Relaxed structures: LiMgC12

In LiMgC12, every Mg atom was replaced by Zn or Cd. Each began in the structure of LiMgC12, and the atoms and the lattice relaxed within its symmetry.

LiCdC12 (P6/mmm), unstable to distortion according to a learned potential, relaxed in PBE (doubtful):
{"group": "P6/mmm", "cell": {"a": 4.296, "c": 12.136}, "sites": [["C", "12n", 0, 0.3333, 0.343], ["Cd", "1a", 0, 0, 0], ["Li", "1b", 0, 0, 0.5]]}

LiZnC12 (P6/mmm), held on the lattice of LiMgC12, relaxed in PBE:
{"group": "P6/mmm", "cell": {"a": 4.352, "c": 7.492}, "sites": [["C", "12n", 0, 0.3353, 0.2841], ["Li", "1b", 0, 0, 0.5], ["Zn", "1a", 0, 0, 0]]}
